Relaxed structures from a DFT study of Sn on W's site in WO3 (P21/c)

They can include metastable forms and reference structures, such as a clean host or a free molecule. Learned potentials proposed many of the starting structures, and made any amorphous part.

A periodic cell (O120SnW39, charge +1, atomic moments summing to 0.8 μB), relaxed in r2SCAN:
160
Lattice="5.0934 -10.3897 7.7434 -10.3788 -5.1948 -7.7494 5.4774 -10.3897 -7.7316" pbc="T T T"
Sn -3.439 -14.244 -13.347
O -1.013 -16.559 -11.555
O -3.794 -14.851 -11.504
O -6.303 -11.296 -11.548
O -2.576 -18.009 -9.955
O -2.567 -12.831 -10.007
O 0.03 -18.403 -9.901
W 1.536 -14.215 -9.937
O -5.25 -13.181 -9.901
O 0.02 -13.192 -9.907
W -3.742 -14.176 -9.816
O -2.231 -20.612 -9.45
O -2.234 -10.23 -9.463
W -1.055 -21.993 -9.401
W -1.067 -16.819 -9.389
O 0.451 -15.797 -9.399
O -2.228 -15.424 -9.371
W -6.37 -11.574 -9.403
W -1.028 -11.58 -9.402
O -4.841 -10.585 -9.398
O -7.532 -10.195 -9.428
O -4.868 -15.79 -9.305
O 0.481 -10.579 -9.343
O 1.559 -19.17 -7.78
O 1.526 -13.972 -7.771
O -3.742 -13.918 -7.804
O -3.744 -8.758 -7.808
O -1.111 -22.412 -7.695
O -1.145 -17.278 -7.693
O -6.451 -12.021 -7.705
O -1.163 -12.023 -7.709
O 4.163 -11.971 -7.668
O -6.437 -6.851 -7.713
O 0.298 -25.164 -7.208
O -0.15 -15.413 -6.16
O -0.044 -20.564 -6.073
W 1.494 -19.572 -6.073
O -2.701 -15.794 -6.087
O 5.175 -15.322 -6.052
W -3.846 -14.406 -6.085
W 1.344 -14.429 -6.081
O 0.086 -10.265 -6.097
O -5.339 -10.193 -6.114
W -3.863 -9.11 -6.093
W 1.47 -9.11 -6.076
O -7.943 -5.482 -6.089
O -5.345 -4.974 -6.059
O 2.652 -20.974 -6.009
O 2.557 -15.788 -6.015
O -2.61 -10.513 -6.027
O 2.867 -10.463 -6.049
O 5.663 -12.644 -5.653
O 0.374 -17.978 -5.557
O -2.333 -13.167 -5.567
O -4.936 -12.781 -5.592
O 0.342 -12.817 -5.585
O -4.912 -7.581 -5.627
O 0.368 -7.615 -5.614
O 0.389 -23.113 -5.459
W -1.142 -22.118 -5.505
O -2.326 -18.394 -5.514
O 2.987 -18.367 -5.54
W -1.167 -17.022 -5.535
W 4.131 -16.945 -5.53
W 3.988 -11.897 -5.522
W -1.199 -11.767 -5.545
W -6.42 -11.735 -5.55
O -7.586 -8.039 -5.507
O -2.315 -7.967 -5.528
O 2.979 -7.924 -5.504
W -6.533 -6.562 -5.538
W -1.193 -6.556 -5.546
O 3.223 -23.519 -5.421
O 2.941 -13.287 -5.409
O -3.868 -14.613 -4.008
O 1.39 -19.818 -3.921
O 1.29 -14.665 -3.926
O 6.631 -14.583 -3.922
O -3.911 -9.422 -3.934
O 1.414 -9.43 -3.935
O -3.902 -4.206 -3.916
O 4.23 -21.644 -3.794
O 4.094 -16.558 -3.817
O -1.217 -16.541 -3.845
O -1.206 -11.391 -3.828
O 4.111 -11.372 -3.839
O -6.456 -11.327 -3.846
O -1.163 -6.17 -3.837
W -3.953 -14.235 -2.294
O 2.498 -12.835 -2.253
W 1.344 -19.393 -2.217
W 6.646 -19.377 -2.212
O -0.179 -18.387 -2.195
O 5.116 -18.392 -2.156
O -2.794 -18.003 -2.228
O 2.517 -18.014 -2.209
O 7.808 -17.992 -2.222
W 1.331 -14.216 -2.226
W 6.632 -14.2 -2.208
O -5.469 -13.22 -2.22
O -0.193 -13.202 -2.16
O 5.11 -13.194 -2.153
W -3.924 -9.015 -2.228
W 1.372 -9.001 -2.231
O -0.157 -8.005 -2.176
O -2.755 -7.625 -2.219
O 2.531 -7.607 -2.237
W 1.326 -3.809 -2.22
O -0.207 -2.832 -2.168
O -2.78 -2.413 -2.171
O -2.808 -12.848 -2.11
O -5.021 -15.837 -1.819
O 8.163 -20.588 -1.697
W -1.278 -16.81 -1.664
W 4.023 -16.797 -1.665
O 0.228 -15.792 -1.661
O 5.539 -15.787 -1.668
O -2.465 -15.415 -1.69
O 2.84 -15.421 -1.719
W -1.237 -11.605 -1.651
W 4.023 -11.613 -1.657
O -5.011 -10.61 -1.68
O 0.259 -10.583 -1.678
O -2.428 -10.233 -1.719
O 2.845 -10.226 -1.722
W -1.252 -6.417 -1.665
O 0.267 -5.413 -1.672
O -2.419 -5.023 -1.724
O -4.149 -14.113 -0.058
O 1.338 -13.979 -0.057
O 6.628 -13.958 -0.051
O 1.4 -8.723 -0.064
O 1.328 -3.561 -0.052
O 6.679 -19.122 -0.039
O 3.938 -17.207 0.043
O 3.884 -12.051 0.041
O -1.339 -6.806 0.044
O -1.285 -11.982 0.064
O 5.03 -15.391 1.648
O 5.01 -10.179 1.627
O -0.242 -10.085 1.634
W 1.335 -9.108 1.643
O 2.429 -15.77 1.722
O 7.724 -15.748 1.697
W 1.238 -14.357 1.654
W 6.532 -14.375 1.652
O 2.417 -10.566 1.689
O 2.385 -5.375 1.693
W 1.248 -3.956 1.657
O 5.478 -12.76 2.144
O 0.316 -12.688 2.147
O 0.191 -7.533 2.144
O 2.821 -13.22 2.203
W 3.92 -11.803 2.192
W -1.201 -11.65 2.227
O 2.783 -7.959 2.225
O 6.454 -14.618 3.817
O 1.189 -9.414 3.819
O 3.867 -11.383 3.896
W 3.813 -11.612 6.07

A periodic cell (O48SnW15, charge +2), relaxed in HSE06:
64
Lattice="0 -10.3897 0 10.5708 0 0.0118 5.0934 -5.1948 7.7434" pbc="T T T"
O 3.839 -6.739 0.03
O 4.192 -1.551 0.041
O 9.464 -6.761 0.082
O 3.08 -9.088 0.845
O 2.525 -10.267 1.359
O 10.167 -10.142 1.517
O 7.671 -5.328 1.53
W 1.193 -3.967 1.641
O 7.639 -10.567 1.716
W 6.52 -9.169 1.653
O 2.345 -5.362 1.726
O 5.022 -4.93 1.714
W 6.68 -3.848 1.678
O 5.037 -10.234 1.9
O 2.776 -8.143 1.898
O 10.226 -4.926 1.865
O 2.629 -2.607 1.922
O 8.002 -7.922 2.001
O 5.363 -7.575 2.054
W 4.032 -6.368 2.085
O 10.642 -2.366 2.105
W 3.961 -11.781 2.209
W 9.265 -11.616 2.16
W 9.123 -6.503 2.225
O 8 -2.724 2.151
Sn 11.592 -9.116 2.291
O 5.37 -2.472 2.312
O 10.684 -7.417 2.383
O 6.585 -4.365 3.725
O 6.539 -9.205 3.796
O 3.813 -6.233 3.811
O 11.831 -3.994 3.799
O 3.687 -11.484 3.905
O 9.195 -11.307 3.87
O 8.877 -6.209 3.915
O 11.769 -9.771 4.083
W 6.605 -4.003 5.415
O 7.604 -12.911 5.547
W 6.383 -8.954 5.51
O 10.249 -7.981 5.549
O 4.902 -7.922 5.535
O 12.895 -7.697 5.526
W 11.673 -3.758 5.516
O 10.209 -13.086 5.557
O 5.042 -13.242 5.701
O 12.926 -12.841 5.755
O 5.244 -10.555 5.844
W 11.909 -9.155 5.777
O 7.606 -7.651 5.75
O 10.521 -5.318 5.831
O 7.808 -10.284 5.945
O 13.11 -5.08 5.947
W 14.35 -6.373 6.047
O 5.251 -5.311 6.04
W 14.548 -11.81 6.099
W 9.054 -11.562 6.066
W 9.238 -6.581 6.053
O 7.84 -5.094 6.109
O 10.494 -10.513 6.203
O 13.199 -10.28 6.239
O 11.538 -14.109 7.68
O 6.232 -8.921 7.666
O 11.618 -8.642 7.715
O 14.246 -6.775 7.731

A periodic cell (O48SnW15, charge +1, net moment 1 μB), relaxed in HSE06:
64
Lattice="0 -10.3897 0 10.5708 0 0.0118 5.0934 -5.1948 7.7434" pbc="T T T"
O 9.169 -1.582 0.046
O 3.794 -6.846 0.06
O 9.324 -6.771 0.094
O 3.987 -1.585 0.055
O 10.715 -9.568 0.566
O 5.012 -5.018 1.522
O 2.536 -10.6 1.715
W 6.559 -9.077 1.694
O 7.71 -5.305 1.71
W 6.461 -3.982 1.656
W 1.252 -3.896 1.683
O 8.044 -10.418 1.794
O 5.233 -10.279 1.755
O 2.421 -5.362 1.828
O 10.329 -4.927 1.761
O 5.486 -7.575 2.019
O 10.761 -2.226 1.984
O 5.443 -2.453 2.138
W 9.08 -11.872 2.246
W 3.882 -11.74 2.223
Sn 11.953 -9.083 2.204
O 8.062 -7.882 2.195
W 3.915 -6.492 2.2
O 2.78 -2.804 2.2
O 10.73 -7.513 2.327
W 9.221 -6.508 2.26
O 8.014 -2.842 2.327
O 2.937 -7.97 2.368
O 6.505 -9.334 3.822
O 6.386 -4.293 3.758
O 11.697 -4.082 3.836
O 9.265 -11.473 3.936
O 3.888 -11.409 3.931
O 4.04 -6.144 3.89
O 11.579 -9.692 4.021
O 9.097 -6.122 3.955
W 6.395 -3.851 5.444
O 7.589 -12.917 5.539
W 6.497 -9.046 5.537
O 12.915 -7.725 5.477
O 4.921 -13.208 5.586
O 12.932 -12.868 5.626
O 4.939 -8.015 5.644
O 10.231 -7.96 5.622
O 7.635 -7.658 5.606
W 11.772 -3.841 5.558
O 10.238 -13.181 5.719
W 11.688 -9.003 5.696
O 7.871 -10.324 5.94
O 13.157 -5.152 5.907
O 5.298 -10.569 6.02
O 5.289 -5.406 6.023
O 10.552 -5.346 6.042
W 9.129 -11.675 6.119
W 14.406 -11.606 6.131
O 13.165 -10.3 6.107
W 14.432 -6.481 6.075
W 9.079 -6.373 6.11
O 7.833 -5.061 6.089
O 10.518 -10.557 6.255
O 6.231 -14.1 7.725
O 11.796 -14.081 7.717
O 6.47 -8.865 7.71
O 11.754 -8.718 7.695

A periodic cell (O48SnW15), relaxed in HSE06:
64
Lattice="0 -10.3897 0 10.5708 0 0.0118 5.0934 -5.1948 7.7434" pbc="T T T"
O 3.931 -6.688 0.126
O 9.16 -1.546 0.053
O 2.219 -9.438 0.33
O 2.271 -10.678 1.203
W 6.572 -3.889 1.647
O 4.891 -10.091 1.699
W 6.463 -9.127 1.662
O 7.682 -5.312 1.666
O 10.266 -4.941 1.716
W 1.195 -3.934 1.652
O 7.569 -10.529 1.777
O 10.125 -10.149 1.776
O 2.419 -5.257 1.793
O 5.038 -4.889 1.755
Sn 11.786 -9.06 2.028
O 10.702 -7.443 2.008
W 3.907 -11.712 2.124
O 8.003 -7.934 2.088
W 9.149 -6.539 2.141
O 7.93 -2.693 2.129
O 2.649 -2.628 2.071
W 9.209 -11.646 2.245
O 5.445 -7.504 2.156
O 10.624 -2.383 2.162
O 5.364 -2.339 2.152
W 3.947 -6.47 2.283
O 2.803 -7.83 2.401
O 3.792 -11.374 3.846
O 6.423 -9.306 3.818
O 6.504 -4.16 3.839
O 11.731 -4.097 3.831
O 11.856 -9.596 3.935
O 9.167 -6.27 3.857
O 9.089 -11.438 3.975
O 3.991 -6.054 3.987
W 6.411 -8.976 5.531
O 10.28 -8.06 5.492
W 11.693 -3.767 5.537
O 10.193 -13.158 5.64
O 12.909 -12.815 5.579
O 4.939 -7.916 5.618
O 7.664 -7.699 5.598
O 12.933 -7.637 5.555
W 6.646 -4.038 5.553
O 5.016 -13.246 5.733
W 11.939 -9.129 5.651
O 7.602 -12.935 5.816
O 7.984 -5.208 5.795
O 5.285 -10.57 5.947
W 3.974 -11.801 6.015
O 7.845 -10.284 6.013
W 9.312 -6.615 5.989
O 10.643 -5.398 5.953
O 13.192 -5.012 6.016
O 10.565 -10.563 6.098
O 13.234 -10.264 6.08
W 14.392 -6.349 6.112
W 9.088 -11.576 6.154
O 5.343 -5.331 6.197
O 11.63 -14.004 7.691
O 14.342 -11.954 7.742
O 6.347 -8.827 7.678
O 11.663 -8.747 7.663
O 9.213 -6.84 7.708

A periodic cell (O48SnW15, charge -2), relaxed in HSE06:
64
Lattice="0 -10.3897 0 10.5708 0 0.0118 5.0934 -5.1948 7.7434" pbc="T T T"
O 3.98 -6.763 0.028
O 9.248 -6.774 0.03
O 3.997 -1.626 0.022
O 9.241 -1.622 0.026
O 2.455 -10.695 1.644
O 5.034 -10.192 1.728
O 10.198 -10.231 1.663
W 6.534 -9.208 1.668
Sn 1.267 -9.103 1.707
O 2.433 -5.391 1.727
O 5.055 -4.989 1.749
O 10.322 -4.991 1.725
W 1.267 -4.012 1.665
W 6.55 -3.887 1.738
O 7.679 -10.576 1.757
O 7.721 -5.324 1.756
O 5.492 -7.579 2.148
O 5.413 -2.386 2.142
W 3.825 -11.752 2.196
W 9.304 -11.724 2.201
O 8.034 -7.966 2.153
O 2.863 -7.949 2.162
O 10.686 -7.511 2.171
W 3.993 -6.565 2.212
W 9.167 -6.564 2.216
O 2.778 -2.854 2.2
O 8.044 -2.726 2.16
O 10.753 -2.43 2.162
O 6.491 -9.372 3.84
O 3.827 -11.369 3.908
O 9.244 -11.391 3.922
O 11.785 -9.415 3.869
O 3.914 -6.208 3.926
O 9.133 -6.212 3.931
O 11.772 -4.204 3.854
O 6.503 -4.148 3.895
O 4.886 -13.15 5.518
O 7.65 -12.769 5.513
W 6.459 -9.005 5.546
O 10.223 -13.201 5.617
O 12.885 -12.824 5.591
W 11.738 -9.001 5.571
O 4.939 -8.006 5.598
O 10.222 -8.004 5.585
O 7.615 -7.638 5.587
O 12.902 -7.636 5.585
W 11.743 -3.819 5.557
W 6.449 -14.121 5.657
O 5.332 -10.576 6.025
O 7.94 -10.235 6.004
O 13.212 -10.241 6.041
O 5.317 -5.392 6.028
O 10.63 -5.397 6.033
O 7.956 -5.058 6.009
O 13.215 -5.051 6.018
W 9.138 -11.607 6.067
W 14.417 -11.604 6.072
O 10.624 -10.579 6.059
W 9.128 -6.401 6.074
W 14.43 -6.409 6.078
O 6.426 -13.932 7.516
O 11.698 -14.037 7.699
O 6.428 -8.835 7.699
O 11.69 -8.808 7.739

A periodic cell (O48SnW15, charge -3, net moment 1 μB), relaxed in HSE06:
64
Lattice="0 -10.3897 0 10.5708 0 0.0118 5.0934 -5.1948 7.7434" pbc="T T T"
O 4.014 -6.753 0.037
O 9.246 -6.761 0.039
O 6.58 -3.6 0.01
O 4.007 -1.628 0.035
O 9.258 -1.63 0.04
O 2.444 -10.682 1.63
O 7.672 -10.58 1.745
O 5.023 -10.179 1.734
O 10.198 -10.212 1.671
W 6.534 -9.2 1.675
Sn 1.261 -9.071 1.716
O 2.419 -5.394 1.714
O 10.306 -4.968 1.728
W 1.265 -4.006 1.672
W 6.542 -3.856 1.746
O 7.702 -5.326 1.752
O 5.04 -4.967 1.763
O 8.038 -7.971 2.143
O 2.879 -7.948 2.133
W 3.81 -11.732 2.184
W 9.303 -11.708 2.194
O 5.503 -7.567 2.16
O 10.682 -7.482 2.169
W 3.998 -6.547 2.202
W 9.144 -6.539 2.209
O 2.782 -2.85 2.188
O 8.054 -2.733 2.152
O 5.421 -2.363 2.151
O 10.761 -2.412 2.173
O 6.498 -9.384 3.826
O 11.787 -9.409 3.835
O 11.778 -4.216 3.837
O 3.798 -11.362 3.891
O 9.216 -11.385 3.909
O 3.888 -6.208 3.912
O 9.108 -6.2 3.92
O 6.509 -4.131 3.885
O 4.949 -13.088 5.53
W 6.468 -9.105 5.549
O 10.291 -13.142 5.616
O 12.919 -12.853 5.607
O 7.686 -12.804 5.559
W 11.727 -9.089 5.556
O 4.998 -7.949 5.601
O 10.277 -7.941 5.575
O 7.642 -7.66 5.604
O 12.926 -7.659 5.6
W 11.751 -3.915 5.558
W 6.433 -3.85 5.671
O 5.281 -10.533 5.992
O 10.582 -10.528 6.011
O 7.924 -10.244 6.006
O 13.189 -10.241 6.025
O 5.255 -5.35 5.995
O 10.573 -5.354 6.003
O 7.932 -5.075 6.01
O 13.194 -5.072 6.022
W 9.102 -11.703 6.051
W 14.373 -11.683 6.059
W 9.086 -6.482 6.066
W 14.395 -6.509 6.067
O 6.416 -13.94 7.526
O 11.684 -14.036 7.707
O 6.414 -8.829 7.709

A periodic cell (O48SnW15, charge -1, net moment 1 μB), relaxed in HSE06:
64
Lattice="0 -10.3897 0 10.5708 0 0.0118 5.0934 -5.1948 7.7434" pbc="T T T"
O 9.283 -6.805 0.045
O 3.997 -6.72 0.042
O 6.586 -3.627 0.007
O 4.079 -1.63 0.043
O 9.231 -1.597 0.04
O 2.428 -10.717 1.477
O 4.952 -10.158 1.717
O 10.2 -10.216 1.696
W 6.514 -9.189 1.678
Sn 1.234 -9.041 1.719
O 7.712 -5.395 1.696
O 10.296 -4.991 1.724
W 1.22 -3.996 1.67
W 6.622 -3.959 1.733
O 7.624 -10.59 1.765
O 2.444 -5.317 1.76
O 5.054 -4.963 1.786
O 2.87 -7.939 2.116
O 8.032 -2.757 2.149
W 3.98 -11.796 2.22
W 9.276 -11.701 2.199
O 8.052 -8.007 2.15
O 5.499 -7.562 2.151
O 10.716 -7.471 2.223
W 9.165 -6.59 2.229
W 3.994 -6.538 2.214
O 2.723 -2.703 2.153
O 5.452 -2.401 2.236
O 10.712 -2.424 2.171
O 6.471 -9.363 3.839
O 11.832 -9.432 3.839
O 11.773 -4.165 3.836
O 9.201 -11.393 3.916
O 3.84 -11.344 3.9
O 3.899 -6.224 3.928
O 9.098 -6.217 3.93
O 6.551 -4.188 3.9
O 4.908 -13.149 5.501
O 7.662 -12.784 5.535
W 6.451 -9.003 5.549
W 11.75 -9.017 5.545
W 11.743 -3.814 5.544
W 6.46 -14.133 5.649
O 10.229 -13.192 5.627
O 12.901 -12.83 5.602
O 4.935 -7.999 5.609
O 10.239 -8.013 5.561
O 12.905 -7.651 5.596
O 7.625 -7.648 5.616
O 5.332 -10.578 6.032
O 10.628 -10.581 6.025
O 7.933 -10.236 6.008
O 5.313 -5.392 6.026
O 10.636 -5.397 6
O 7.968 -5.077 6.044
O 13.207 -5.053 6.011
W 9.132 -11.599 6.071
W 14.425 -11.616 6.086
O 13.215 -10.258 6.06
W 9.142 -6.414 6.085
W 14.424 -6.405 6.082
O 6.422 -13.95 7.524
O 11.681 -14.039 7.712
O 6.392 -8.832 7.704

A periodic cell (O48SnW15, charge +2), relaxed in DD-RSH-CAM:
64
Lattice="0 -10.3897 0 10.5708 0 0.0118 5.0934 -5.1948 7.7434" pbc="T T T"
O 3.831 -6.663 0.022
O 4.184 -1.507 0.026
O 9.462 -6.723 0.074
O 3.15 -9.085 0.91
O 2.577 -10.227 1.435
O 10.22 -10.18 1.552
O 7.711 -5.279 1.568
W 1.194 -3.981 1.645
W 6.511 -9.182 1.656
W 6.677 -3.84 1.68
O 7.685 -10.512 1.781
O 2.722 -8.103 1.817
O 2.38 -5.335 1.783
O 5.06 -4.982 1.765
O 5.085 -10.294 1.911
O 10.273 -4.968 1.884
O 2.598 -2.574 1.889
O 7.949 -7.872 1.97
O 5.302 -7.63 1.999
O 10.601 -2.408 2.044
W 4.033 -6.378 2.09
O 7.956 -2.674 2.1
W 3.949 -11.802 2.197
W 9.274 -11.626 2.153
W 9.104 -6.514 2.227
Sn 11.606 -9.102 2.285
O 5.323 -2.521 2.271
O 10.628 -7.463 2.358
O 6.604 -4.311 3.727
O 6.504 -9.142 3.804
O 3.822 -6.305 3.807
O 11.808 -3.931 3.808
O 3.691 -11.539 3.884
O 9.219 -11.376 3.858
O 8.866 -6.238 3.908
O 11.775 -9.696 4.08
W 6.611 -4 5.414
W 6.388 -8.954 5.517
W 11.68 -3.756 5.521
O 7.668 -12.971 5.587
O 10.274 -13.029 5.622
O 4.955 -7.875 5.607
O 10.302 -7.913 5.572
O 12.948 -7.75 5.593
O 5.105 -13.187 5.733
O 12.982 -12.902 5.779
O 5.177 -10.506 5.817
W 11.91 -9.166 5.786
O 7.655 -7.71 5.776
O 10.454 -5.257 5.806
O 7.748 -10.349 5.874
O 13.056 -5.133 5.88
W 9.24 -6.569 6.05
W 14.346 -6.361 6.037
O 5.197 -5.257 5.98
W 14.553 -11.808 6.105
W 9.046 -11.555 6.061
O 7.772 -5.152 6.089
O 10.428 -10.447 6.155
O 13.138 -10.346 6.216
O 11.564 -14.177 7.689
O 6.261 -8.994 7.676
O 11.6 -8.697 7.719
O 14.24 -6.686 7.722

A periodic cell (O48SnW15, charge +1, net moment 1 μB), relaxed in DD-RSH-CAM:
64
Lattice="0 -10.3897 0 10.5708 0 0.0118 5.0934 -5.1948 7.7434" pbc="T T T"
O 3.796 -6.78 0.05
O 3.994 -1.509 0.049
O 9.159 -1.523 0.036
O 9.328 -6.702 0.087
O 10.775 -9.627 0.573
O 5.061 -5.063 1.554
W 6.562 -9.09 1.699
W 6.465 -3.988 1.657
W 1.256 -3.902 1.69
O 2.584 -10.554 1.771
O 8.08 -10.379 1.839
O 5.277 -10.317 1.812
O 7.747 -5.26 1.762
O 10.368 -4.959 1.819
O 2.466 -5.311 1.876
O 5.443 -7.623 1.982
O 10.718 -2.254 1.95
O 8.022 -7.841 2.135
O 2.743 -2.756 2.147
O 5.399 -2.493 2.087
W 9.072 -11.867 2.24
W 3.886 -11.741 2.224
Sn 11.95 -9.079 2.199
W 3.92 -6.496 2.197
O 2.88 -7.912 2.294
O 10.682 -7.56 2.276
W 9.216 -6.515 2.255
O 7.963 -2.785 2.281
O 6.503 -9.259 3.838
O 6.378 -4.23 3.764
O 3.894 -11.48 3.928
O 9.269 -11.528 3.925
O 4.052 -6.213 3.883
O 9.098 -6.199 3.948
O 11.701 -4.008 3.852
O 11.565 -9.627 4.017
W 6.399 -3.847 5.449
W 6.5 -9.043 5.547
O 12.955 -7.774 5.518
O 4.975 -13.162 5.633
O 7.635 -12.97 5.581
W 11.775 -3.838 5.567
O 12.978 -12.923 5.688
W 11.691 -9.003 5.699
O 4.988 -7.966 5.696
O 10.283 -7.918 5.665
O 7.684 -7.715 5.67
O 10.286 -13.136 5.765
O 7.821 -10.376 5.894
O 13.108 -5.202 5.86
O 5.246 -10.522 5.979
O 5.228 -5.352 5.992
O 10.501 -5.301 5.996
O 7.787 -5.119 6.03
W 9.122 -11.67 6.114
W 14.404 -11.6 6.129
O 13.12 -10.352 6.058
W 14.423 -6.472 6.075
W 9.078 -6.37 6.106
O 10.468 -10.515 6.209
O 6.266 -14.167 7.719
O 11.785 -14.155 7.733
O 6.457 -8.93 7.727
O 11.76 -8.784 7.698

A periodic cell (O48SnW15), relaxed in DD-RSH-CAM:
64
Lattice="0 -10.3897 0 10.5708 0 0.0118 5.0934 -5.1948 7.7434" pbc="T T T"
O 9.162 -1.477 0.042
O 3.923 -6.622 0.104
O 2.244 -9.511 0.38
O 2.318 -10.666 1.312
W 6.579 -3.885 1.647
O 4.934 -10.133 1.746
W 6.465 -9.14 1.666
O 7.727 -5.267 1.716
W 1.209 -3.948 1.66
O 7.609 -10.489 1.837
O 10.171 -10.188 1.812
O 2.452 -5.236 1.84
O 10.315 -4.981 1.772
O 5.082 -4.923 1.782
Sn 11.79 -9.047 2.029
O 7.965 -7.89 2.032
O 10.651 -7.49 1.956
O 2.638 -2.633 2.043
W 3.9 -11.732 2.124
O 5.409 -7.537 2.097
W 9.143 -6.544 2.141
O 7.904 -2.653 2.073
O 5.337 -2.372 2.103
O 10.6 -2.417 2.104
W 9.223 -11.658 2.238
O 2.775 -7.796 2.349
W 3.952 -6.476 2.272
O 3.785 -11.435 3.837
O 6.42 -9.228 3.828
O 6.492 -4.088 3.828
O 11.725 -4.032 3.845
O 11.831 -9.505 3.938
O 9.162 -6.338 3.852
O 9.109 -11.508 3.958
O 4.009 -6.12 3.973
W 6.415 -8.974 5.535
W 6.637 -4.027 5.527
W 11.696 -3.764 5.546
O 12.952 -12.866 5.634
O 10.317 -8 5.557
O 12.979 -7.683 5.604
O 10.244 -13.109 5.688
W 11.933 -9.124 5.658
O 4.989 -7.871 5.674
O 7.699 -7.746 5.654
O 7.911 -5.249 5.744
O 5.061 -13.189 5.772
O 7.649 -12.99 5.846
O 5.224 -10.517 5.898
O 7.791 -10.342 5.947
O 10.577 -5.344 5.915
W 3.973 -11.788 6.018
O 13.169 -10.317 6.034
W 9.295 -6.595 5.993
O 13.151 -5.065 5.956
W 9.081 -11.571 6.139
O 10.504 -10.511 6.052
W 14.394 -6.342 6.105
O 5.297 -5.269 6.155
O 11.635 -14.086 7.698
O 14.351 -11.877 7.734
O 6.355 -8.906 7.691
O 11.665 -8.805 7.667
O 9.196 -6.768 7.703

A periodic cell (O48SnW15, charge -2), relaxed in DD-RSH-CAM:
64
Lattice="0 -10.3897 0 10.5708 0 0.0118 5.0934 -5.1948 7.7434" pbc="T T T"
O 3.991 -6.688 0.023
O 9.247 -6.697 0.026
O 3.995 -1.55 0.018
O 9.246 -1.548 0.022
O 2.511 -10.628 1.699
O 10.249 -10.268 1.72
W 6.539 -9.211 1.673
Sn 1.268 -9.093 1.708
W 1.269 -4.015 1.671
W 6.552 -3.884 1.738
O 7.723 -10.523 1.817
O 5.082 -10.233 1.774
O 2.473 -5.341 1.783
O 7.762 -5.274 1.808
O 5.097 -5.021 1.793
O 10.364 -5.029 1.771
O 2.826 -7.894 2.091
O 7.989 -7.916 2.101
O 5.451 -7.618 2.101
O 10.634 -7.55 2.114
O 2.734 -2.803 2.148
O 8.002 -2.679 2.107
O 10.709 -2.469 2.113
O 5.378 -2.42 2.095
W 3.826 -11.751 2.199
W 9.301 -11.727 2.203
W 3.993 -6.561 2.21
W 9.156 -6.561 2.217
O 6.484 -9.302 3.848
O 9.246 -11.465 3.919
O 3.836 -11.44 3.907
O 11.777 -9.338 3.866
O 3.92 -6.284 3.921
O 9.14 -6.284 3.929
O 6.496 -4.092 3.899
O 11.764 -4.133 3.861
O 4.93 -13.112 5.572
O 12.93 -12.878 5.648
O 7.696 -12.823 5.567
W 6.463 -9.008 5.55
W 11.741 -9.001 5.566
O 10.265 -7.967 5.633
O 7.658 -7.69 5.644
O 12.944 -7.689 5.636
W 11.747 -3.821 5.561
W 6.455 -14.126 5.656
O 10.27 -13.161 5.668
O 4.984 -7.968 5.651
O 5.283 -10.536 5.983
O 10.579 -10.54 6.006
O 7.896 -10.287 5.953
O 13.164 -10.294 5.983
O 5.266 -5.354 5.979
O 10.582 -5.357 5.987
O 7.913 -5.11 5.954
O 13.168 -5.108 5.964
W 9.134 -11.605 6.062
W 14.411 -11.603 6.068
W 9.122 -6.4 6.068
W 14.425 -6.409 6.071
O 6.434 -14.013 7.512
O 11.697 -14.113 7.704
O 6.422 -8.908 7.705
O 11.687 -8.873 7.745

A periodic cell (O48SnW15, charge -3, net moment 1 μB), relaxed in DD-RSH-CAM:
64
Lattice="0 -10.3897 0 10.5708 0 0.0118 5.0934 -5.1948 7.7434" pbc="T T T"
O 4.025 -6.678 0.028
O 9.241 -6.685 0.03
O 6.576 -3.666 0.023
O 4.007 -1.554 0.026
O 9.261 -1.555 0.033
O 2.483 -10.632 1.688
O 10.235 -10.244 1.73
W 6.537 -9.203 1.682
Sn 1.258 -9.065 1.716
W 1.265 -4.01 1.678
W 6.54 -3.854 1.749
O 7.703 -10.542 1.804
O 5.061 -10.213 1.779
O 2.447 -5.355 1.773
O 7.731 -5.293 1.804
O 5.071 -4.997 1.811
O 10.338 -4.996 1.776
O 2.848 -7.903 2.057
O 8.004 -7.934 2.091
O 5.469 -7.599 2.112
O 10.639 -7.511 2.104
O 2.75 -2.808 2.129
O 8.023 -2.701 2.099
O 5.392 -2.396 2.104
O 10.724 -2.442 2.123
W 3.809 -11.73 2.182
W 9.3 -11.714 2.193
W 3.997 -6.549 2.196
W 9.136 -6.54 2.203
O 6.489 -9.315 3.837
O 11.784 -9.324 3.831
O 11.773 -4.143 3.847
O 9.217 -11.463 3.904
O 3.804 -11.433 3.886
O 3.889 -6.291 3.903
O 9.115 -6.274 3.911
O 6.503 -4.065 3.897
W 11.73 -9.089 5.55
O 5.001 -13.037 5.59
O 7.738 -12.86 5.62
W 6.47 -9.111 5.554
O 10.332 -7.891 5.627
W 11.754 -3.92 5.563
O 10.347 -13.091 5.672
O 12.968 -12.906 5.662
O 5.051 -7.899 5.659
O 7.691 -7.715 5.659
O 12.975 -7.713 5.655
W 6.436 -3.861 5.676
O 5.229 -10.481 5.948
O 5.201 -5.303 5.941
W 9.106 -11.707 6.049
O 10.534 -10.475 5.952
O 7.876 -10.297 5.955
O 13.138 -10.292 5.966
O 10.52 -5.301 5.956
O 7.885 -5.129 5.952
O 13.146 -5.125 5.969
W 14.372 -11.686 6.057
W 9.084 -6.485 6.06
W 14.397 -6.512 6.064
O 6.417 -14.023 7.528
O 11.684 -14.112 7.717
O 6.412 -8.902 7.718
